Relaxed structures: CrFe3O6

Biaxial strain was applied to CrFe3O6 in the (0001) plane. Positive strain is tensile. The atoms and the rest of the lattice relaxed, so that the only stress is the imposed one.

CrFe3O6 (R3), -2% biaxial strain in the (0001) plane, spin-polarized, relaxed in PBE (Quantum ESPRESSO):
{"group": "R3", "cell": {"a": 4.917, "c": 14.069}, "sites": [["Cr", "3a", 0, 0, 0.1542], ["Fe", "3a", 0, 0, 0.3594], ["Fe", "3a", 0, 0, 0.6429], ["Fe", "3a", 0, 0, 0.8496], ["O", "9b", 0.0129, 0.3198, 0.7513], ["O", "9b", 0.0266, 0.6691, 0.9134]]}

CrFe3O6 (R3), -1% biaxial strain in the (0001) plane, spin-polarized, relaxed in PBE (Quantum ESPRESSO):
{"group": "R3", "cell": {"a": 4.967, "c": 13.938}, "sites": [["Cr", "3a", 0, 0, 0.1538], ["Fe", "3a", 0, 0, 0.3604], ["Fe", "3a", 0, 0, 0.6419], ["Fe", "3a", 0, 0, 0.8503], ["O", "9b", 0.0128, 0.3194, 0.7512], ["O", "9b", 0.0272, 0.6689, 0.9133]]}

CrFe3O6 (R3), +1% biaxial strain in the (0001) plane, spin-polarized, relaxed in PBE (Quantum ESPRESSO):
{"group": "R3", "cell": {"a": 5.067, "c": 13.687}, "sites": [["Cr", "3a", 0, 0, 0.1531], ["Fe", "3a", 0, 0, 0.3625], ["Fe", "3a", 0, 0, 0.6399], ["Fe", "3a", 0, 0, 0.8516], ["O", "9b", 0.0122, 0.3186, 0.7511], ["O", "9b", 0.0279, 0.6684, 0.9132]]}

CrFe3O6 (R3), +2% biaxial strain in the (0001) plane, spin-polarized, relaxed in PBE (Quantum ESPRESSO):
{"group": "R3", "cell": {"a": 5.118, "c": 13.563}, "sites": [["Cr", "3a", 0, 0, 0.1528], ["Fe", "3a", 0, 0, 0.3634], ["Fe", "3a", 0, 0, 0.639], ["Fe", "3a", 0, 0, 0.8522], ["O", "9b", 0.0119, 0.3183, 0.7511], ["O", "9b", 0.0281, 0.6682, 0.9131]]}

CrFe3O6 (R3), +2% biaxial strain in the (0001) plane, other dimensions held, spin-polarized, relaxed in PBE (Quantum ESPRESSO):
{"group": "R3", "cell": {"a": 5.118, "c": 13.812}, "sites": [["Cr", "3a", 0, 0, 0.1535], ["Fe", "3a", 0, 0, 0.3637], ["Fe", "3a", 0, 0, 0.6387], ["Fe", "3a", 0, 0, 0.8512], ["O", "9b", 0.0117, 0.3188, 0.7515], ["O", "9b", 0.0278, 0.6681, 0.9128]]}
